Relaxed structures: YRh2GaGe

In YRh2GaGe, every Ga atom was replaced by Al or In. Each began in the structure of YRh2GaGe, and the atoms and the lattice relaxed within its symmetry.

YRh2GaGe (P4/nmm), relaxed in r2SCAN (our DFT code):
{"group": "P4/nmm", "origin": 2, "cell": {"a": 4.114, "c": 10.352}, "sites": [["Ga", "2b", 0.25, 0.75, 0.5], ["Ge", "2c", 0.25, 0.25, 0.1294], ["Rh", "2a", 0.25, 0.75, 0], ["Rh", "2c", 0.25, 0.25, 0.3628], ["Y", "2c", 0.25, 0.25, 0.7516]]}

YRh2AlGe (P4/nmm), relaxed in PBEsol (VASP):
{"group": "P4/nmm", "origin": 2, "cell": {"a": 4.057, "c": 10.47}, "sites": [["Al", "2b", 0.25, 0.75, 0.5], ["Ge", "2c", 0.25, 0.25, 0.1299], ["Rh", "2a", 0.25, 0.75, 0], ["Rh", "2c", 0.25, 0.25, 0.3622], ["Y", "2c", 0.25, 0.25, 0.7563]]}

YRh2InGe (P4/nmm), relaxed in PBEsol (VASP):
{"group": "P4/nmm", "origin": 2, "cell": {"a": 4.096, "c": 11.039}, "sites": [["Ge", "2c", 0.25, 0.25, 0.1209], ["In", "2b", 0.25, 0.75, 0.5], ["Rh", "2a", 0.25, 0.75, 0], ["Rh", "2c", 0.25, 0.25, 0.3372], ["Y", "2c", 0.25, 0.25, 0.7664]]}
